Relaxed structures: In3S4

The amount of Ni in In3S4 was varied, by putting it in place of one In atom (4-fold site) in cells of 28 and 14 atoms. In each cell the atoms and the lattice relaxed.

In3S4 (Fd-3m), relaxed in PBEsol (our DFT code):
{"group": "Fd-3m", "origin": 2, "cell": {"a": 10.99}, "sites": [["In", "8b", 0.125, 0.125, 0.625], ["In", "16c", 0, 0, 0], ["S", "32e", 0.0087, 0.0087, 0.2413]]}

In3S4 (Fd-3m), relaxed in vdW-DF3-opt2 (Quantum ESPRESSO):
{"group": "Fd-3m", "origin": 2, "cell": {"a": 11.077}, "sites": [["In", "8a", 0.125, 0.125, 0.125], ["In", "16d", 0, 0, 0.5], ["S", "32e", 0.0087, 0.0087, 0.7413]]}

Ni substituting for In (4-fold site) in In3S4 (Fd-3m), 8.33% Ni, relaxed in PBEsol (our DFT code):
{"group": "P-4m2", "cell": {"a": 7.62, "c": 10.774}, "sites": [["In", "1b", 0.5, 0.5, 0], ["In", "2g", 0, 0.5, 0.7456], ["In", "4j", 0, 0.244, 0.1411], ["In", "4k", 0.2291, 0.5, 0.3819], ["Ni", "1d", 0, 0, 0.5], ["S", "4j", 0, 0.2377, 0.8886], ["S", "4j", 0, 0.2423, 0.3811], ["S", "4k", 0.2313, 0.5, 0.135], ["S", "4k", 0.275, 0.5, 0.6213]]}

Ni substituting for In (4-fold site) in In3S4 (Fd-3m), 8.33% Ni, relaxed in vdW-DF3-opt2 (Quantum ESPRESSO):
{"group": "P-4m2", "cell": {"a": 7.681, "c": 10.854}, "sites": [["In", "1b", 0.5, 0.5, 0], ["In", "2g", 0, 0.5, 0.7457], ["In", "4j", 0, 0.2441, 0.1407], ["In", "4k", 0.2297, 0.5, 0.3817], ["Ni", "1d", 0, 0, 0.5], ["S", "4j", 0, 0.2376, 0.8883], ["S", "4j", 0, 0.2432, 0.3806], ["S", "4k", 0.2314, 0.5, 0.1348], ["S", "4k", 0.2746, 0.5, 0.6214]]}

Ni substituting for In (4-fold site) in In3S4 (Fd-3m), 8.33% Ni, relaxed in r2SCAN (VASP):
{"group": "P-4m2", "cell": {"a": 7.665, "c": 10.833}, "sites": [["In", "1b", 0.5, 0.5, 0], ["In", "2g", 0, 0.5, 0.7457], ["In", "4j", 0, 0.2444, 0.1404], ["In", "4k", 0.23, 0.5, 0.3815], ["Ni", "1d", 0, 0, 0.5], ["S", "4j", 0, 0.2377, 0.8876], ["S", "4j", 0, 0.2445, 0.3798], ["S", "4k", 0.2322, 0.5, 0.1342], ["S", "4k", 0.2735, 0.5, 0.6212]]}

Ni substituting for In (4-fold site) in In3S4 (Fd-3m), 8.33% Ni, relaxed in HSE06 (our DFT code):
{"group": "P-4m2", "cell": {"a": 7.65, "c": 10.813}, "sites": [["In", "1b", 0.5, 0.5, 0], ["In", "2g", 0, 0.5, 0.7449], ["In", "4j", 0, 0.2439, 0.1409], ["In", "4k", 0.2293, 0.5, 0.3815], ["Ni", "1d", 0, 0, 0.5], ["S", "4j", 0, 0.2372, 0.8877], ["S", "4j", 0, 0.2469, 0.379], ["S", "4k", 0.2318, 0.5, 0.1338], ["S", "4k", 0.2745, 0.5, 0.6207]]}

Ni substituting for In (4-fold site) in In3S4 (Fd-3m), 8.33% Ni, relaxed in LDA (CP2K):
{"group": "P-4m2", "cell": {"a": 7.562, "c": 10.698}, "sites": [["In", "1b", 0.5, 0.5, 0], ["In", "2g", 0, 0.5, 0.746], ["In", "4j", 0, 0.2437, 0.1419], ["In", "4k", 0.2285, 0.5, 0.3825], ["Ni", "1d", 0, 0, 0.5], ["S", "4j", 0, 0.238, 0.8892], ["S", "4j", 0, 0.2412, 0.382], ["S", "4k", 0.2312, 0.5, 0.1356], ["S", "4k", 0.2753, 0.5, 0.6216]]}

Ni substituting for In (4-fold site) in In3S4 (Fd-3m), 16.7% Ni, spin-polarized, relaxed in PBEsol (our DFT code):
{"group": "F-43m", "cell": {"a": 10.623}, "sites": [["In", "4b", 0, 0, 0.5], ["In", "16e", 0.1185, 0.1185, 0.8815], ["Ni", "4c", 0.25, 0.25, 0.25], ["S", "16e", 0.1271, 0.1271, 0.1271], ["S", "16e", 0.1343, 0.1343, 0.6343]]}

Ni substituting for In (4-fold site) in In3S4 (Fd-3m), 16.7% Ni, spin-polarized, relaxed in r2SCAN (VASP):
{"group": "F-43m", "cell": {"a": 10.702}, "sites": [["In", "4b", 0, 0, 0.5], ["In", "16e", 0.1189, 0.1189, 0.8811], ["Ni", "4c", 0.25, 0.25, 0.25], ["S", "16e", 0.1254, 0.1254, 0.1254], ["S", "16e", 0.1338, 0.1338, 0.6338]]}

Ni substituting for In (4-fold site) in In3S4 (Fd-3m), 16.7% Ni, spin-polarized, relaxed in LDA (CP2K):
{"group": "F-43m", "cell": {"a": 10.539}, "sites": [["In", "4b", 0, 0, 0.5], ["In", "16e", 0.1183, 0.1183, 0.8817], ["Ni", "4c", 0.25, 0.25, 0.25], ["S", "16e", 0.1278, 0.1278, 0.1278], ["S", "16e", 0.1344, 0.1344, 0.6344]]}
